Relaxed structures: V2CdBr6

Sheets with different numbers of layers were taken from layered V2CdBr6, stacked as in the bulk. Each sheet stands free in vacuum, and its atoms and in-plane lattice relaxed.

V2CdBr6 (C2/m), spin-polarized, not the ground state, relaxed in rVV10 (our DFT code):
{"group": "C2/m", "cell": {"a": 13.995, "b": 3.905, "c": 9.151, "beta": 102.58}, "sites": [["Br", "4i", 0.0357, 0, 0.3172], ["Br", "4i", 0.1476, 0.5, 0.0418], ["Br", "4i", 0.1984, 0.5, 0.6344], ["Cd", "2a", 0, 0, 0], ["V", "4i", 0.1678, 0.5, 0.3367]]}

V2CdBr6 (C2/m), spin-polarized, not the ground state, relaxed in r2SCAN+D3(BJ)-ATM (our DFT code):
{"group": "C2/m", "cell": {"a": 14.21, "b": 3.859, "c": 9.176, "beta": 104.7}, "sites": [["Br", "4i", 0.0369, 0, 0.3128], ["Br", "4i", 0.1434, 0.5, 0.041], ["Br", "4i", 0.2006, 0.5, 0.6326], ["Cd", "2a", 0, 0, 0], ["V", "4i", 0.1678, 0.5, 0.3361]]}

V2CdBr6 (C2/m), spin-polarized, not the ground state, relaxed in LDA (SIESTA):
{"group": "C2/m", "cell": {"a": 13.699, "b": 3.775, "c": 8.907, "beta": 103.27}, "sites": [["Br", "4i", 0.037, 0, 0.3179], ["Br", "4i", 0.1482, 0.5, 0.0426], ["Br", "4i", 0.1992, 0.5, 0.6336], ["Cd", "2a", 0, 0, 0], ["V", "4i", 0.1681, 0.5, 0.3368]]}

A sheet of V2CdBr6 (C2/m), 1 layer, spin-polarized, not the ground state, relaxed in HSE06+D3 (VASP):
9
Lattice="10.3059 -0.0083 0 -0.7263 3.8087 0 0 0 16.0944" pbc="T T F"
Br 0.86 2.138 6.502
Br 4.421 0.843 6.599
Br 7.262 3.358 6.551
Cd 0 0 8.047
V 6.6 1.259 8.045
V 2.98 2.542 8.049
Br 2.318 0.442 9.543
Br 5.159 2.957 9.495
Br 8.72 1.663 9.592

A sheet of V2CdBr6 (C2/m), 1 layer, spin-polarized, not the ground state, relaxed in rVV10 (our DFT code):
9
Lattice="10.3994 0.0011 0 -0.7295 3.8251 0 0 0 16.0944" pbc="T T F"
Br 0.91 2.156 6.477
Br 7.307 3.376 6.542
Br 4.469 0.852 6.595
Cd 0 0 8.047
V 6.659 1.27 8.046
V 3.011 2.556 8.048
Br 5.201 2.974 9.499
Br 2.363 0.451 9.553
Br 8.76 1.671 9.617

A sheet of V2CdBr6 (C2/m), 1 layer, spin-polarized, not the ground state, relaxed in r2SCAN+D3(BJ) (our DFT code):
9
Lattice="10.2466 -0.0073 0 -0.7218 3.7851 0 0 0 16.0944" pbc="T T F"
Br 0.858 2.125 6.494
Br 7.22 3.338 6.547
Br 4.398 0.839 6.596
Cd 0 0 8.047
V 6.565 1.252 8.046
V 2.96 2.526 8.048
Br 2.305 0.439 9.547
Br 5.127 2.939 9.498
Br 8.667 1.653 9.6

A sheet of V2CdBr6 (C2/m), 1 layer, spin-polarized, not the ground state, relaxed in r2SCAN+D3(BJ)-ATM (our DFT code):
9
Lattice="10.252 -0.0072 0 -0.7222 3.7869 0 0 0 16.0944" pbc="T T F"
Br 0.858 2.126 6.496
Br 7.224 3.34 6.548
Br 4.4 0.839 6.598
Cd 0 0 8.047
V 6.568 1.253 8.046
V 2.962 2.527 8.048
Br 2.306 0.44 9.546
Br 5.13 2.941 9.497
Br 8.671 1.654 9.598

A sheet of V2CdBr6 (C2/m), 1 layer, spin-polarized, not the ground state, relaxed in LDA (SIESTA):
9
Lattice="10.0568 0.0029 0 -0.7047 3.6955 0 0 0 16.0944" pbc="T T F"
Br 0.89 2.085 6.508
Br 4.323 0.824 6.637
Br 7.058 3.261 6.582
Cd 0 0 8.047
V 6.438 1.228 8.048
V 2.914 2.471 8.046
Br 2.294 0.437 9.512
Br 5.029 2.874 9.457
Br 8.462 1.614 9.586

A sheet of V2CdBr6 (C2/m), 2 layers, spin-polarized, not the ground state, relaxed in HSE06+D3 (VASP):
18
Lattice="10.3089 -0.008 0 -0.7264 3.8093 0 0 0 22.1991" pbc="T T F"
Br 0.864 2.139 6.352
Br 7.255 3.357 6.408
Br 4.418 0.843 6.463
Cd 10.308 -0.008 7.891
V 6.598 1.258 7.905
V 2.977 2.542 7.911
Br 2.309 0.44 9.394
Br 8.726 1.664 9.43
Br 5.158 2.958 9.354
Br 4.314 0.823 12.806
Br 0.738 2.115 12.845
Br 7.479 3.4 12.769
V 0.025 0.005 14.294
Cd 6.624 1.263 14.308
V 2.92 2.531 14.288
Br 2.204 0.42 15.736
Br 8.951 1.707 15.792
Br 5.033 2.934 15.847

A sheet of V2CdBr6 (C2/m), 2 layers, spin-polarized, not the ground state, relaxed in rVV10 (our DFT code):
18
Lattice="10.409 0.0007 0 -0.7303 3.8293 0 0 0 22.1991" pbc="T T F"
Br 0.93 2.162 6.452
Br 7.297 3.376 6.535
Br 4.473 0.853 6.609
Cd 0.005 0.001 8.002
V 6.665 1.271 8.052
V 3.012 2.559 8.056
Br 2.345 0.447 9.54
Br 5.209 2.978 9.51
Br 8.792 1.677 9.575
Br 7.575 3.429 12.624
Br 4.343 0.828 12.659
Br 0.749 2.127 12.689
V 0.024 0.005 14.147
V 2.946 2.546 14.143
Cd 6.684 1.275 14.197
Br 2.215 0.422 15.59
Br 9.07 1.73 15.664
Br 5.028 2.943 15.747

A sheet of V2CdBr6 (C2/m), 2 layers, spin-polarized, not the ground state, relaxed in r2SCAN+D3(BJ) (our DFT code):
18
Lattice="10.2479 -0.0071 0 -0.7218 3.7852 0 0 0 22.1991" pbc="T T F"
Br 0.872 2.128 6.424
Br 4.402 0.839 6.549
Br 7.214 3.337 6.488
Cd 0.006 0.001 7.967
V 6.568 1.252 7.995
V 2.962 2.526 7.998
Br 5.131 2.94 9.449
Br 2.296 0.438 9.483
Br 8.683 1.656 9.518
Br 4.287 0.818 12.716
Br 7.427 3.378 12.681
Br 0.731 2.101 12.75
V 0.016 0.003 14.204
Cd 6.578 1.254 14.232
V 2.9 2.514 14.201
Br 2.182 0.416 15.65
Br 8.895 1.696 15.711
Br 4.99 2.913 15.775

A sheet of V2CdBr6 (C2/m), 2 layers, spin-polarized, not the ground state, relaxed in r2SCAN+D3(BJ)-ATM (our DFT code):
18
Lattice="10.2553 -0.0071 0 -0.7224 3.7879 0 0 0 22.1991" pbc="T T F"
Br 0.87 2.129 6.405
Br 4.402 0.84 6.528
Br 7.218 3.339 6.467
Cd 0.004 0.001 7.947
V 6.57 1.253 7.972
V 2.963 2.528 7.976
Br 5.133 2.942 9.426
Br 2.297 0.438 9.461
Br 8.687 1.657 9.497
Br 4.292 0.818 12.738
Br 7.435 3.381 12.702
Br 0.733 2.103 12.773
V 0.018 0.003 14.227
V 2.904 2.517 14.223
Cd 6.585 1.256 14.252
Br 2.186 0.417 15.671
Br 8.903 1.698 15.732
Br 4.997 2.916 15.794

A sheet of V2CdBr6 (C2/m), 2 layers, spin-polarized, not the ground state, relaxed in LDA (SIESTA):
18
Lattice="10.0752 0.0033 0 -0.7059 3.7015 0 0 0 22.1991" pbc="T T F"
Br 0.926 2.095 6.553
Br 7.065 3.265 6.648
Br 4.344 0.828 6.721
Cd 0.017 0.003 8.069
V 6.462 1.232 8.126
V 2.931 2.477 8.124
Br 5.051 2.881 9.54
Br 2.29 0.437 9.57
Br 8.515 1.624 9.617
Br 4.185 0.798 12.629
Br 7.328 3.316 12.582
Br 0.717 2.055 12.659
V 0.012 0.002 14.073
Cd 6.457 1.231 14.13
V 2.838 2.459 14.075
Br 2.13 0.406 15.478
Br 8.778 1.674 15.551
Br 4.842 2.841 15.646
